Relaxed structures: Mo2STe3

In Mo2STe3, one Te atom in 12 (site 2 of 3) was replaced by As or Sb. All runs used one cell of 24 atoms, in which the atoms and the lattice relaxed.

As substituting for Te (site 2 of 3) in Mo2STe3 (P3m1), 1 in 12, relaxed in rev-vdW-DF2 (VASP):
{"group": "P3m1", "cell": {"a": 6.846, "c": 13.476}, "sites": [["As", "1a", 0, 0, 0.3836], ["Mo", "1a", 0, 0, 0.7311], ["Mo", "1b", "1/3", "2/3", 0.2602], ["Mo", "3d", 0.3243, 0.1621, 0.2603], ["Mo", "3d", 0.5001, 0.0003, 0.73], ["S", "1b", "1/3", "2/3", 0.6234], ["S", "3d", 0.3313, 0.1656, 0.623], ["Te", "1a", 0, 0, 0.118], ["Te", "1b", "1/3", "2/3", 0.8705], ["Te", "3d", 0.0001, 0.5, 0.1232], ["Te", "3d", 0.3342, 0.1671, 0.8707], ["Te", "3d", 0.501, 0.002, 0.3972]]}

Sb substituting for Te (site 2 of 3) in Mo2STe3 (P3m1), 1 in 12, relaxed in rev-vdW-DF2 (VASP):
{"group": "P3m1", "cell": {"a": 6.851, "c": 13.597}, "sites": [["Mo", "1a", 0, 0, 0.7319], ["Mo", "1b", "1/3", "2/3", 0.2577], ["Mo", "3d", 0, 0.5, 0.7314], ["Mo", "3d", 0.3279, 0.1639, 0.2564], ["S", "1b", "1/3", "2/3", 0.6249], ["S", "3d", 0.3327, 0.1663, 0.6252], ["Sb", "1a", 0, 0, 0.4028], ["Te", "1a", 0, 0, 0.1187], ["Te", "1b", "1/3", "2/3", 0.8703], ["Te", "3d", 0.3336, 0.1668, 0.8704], ["Te", "3d", 0.5002, 0.0003, 0.3936], ["Te", "3d", 0.5002, 0.0004, 0.1209]]}
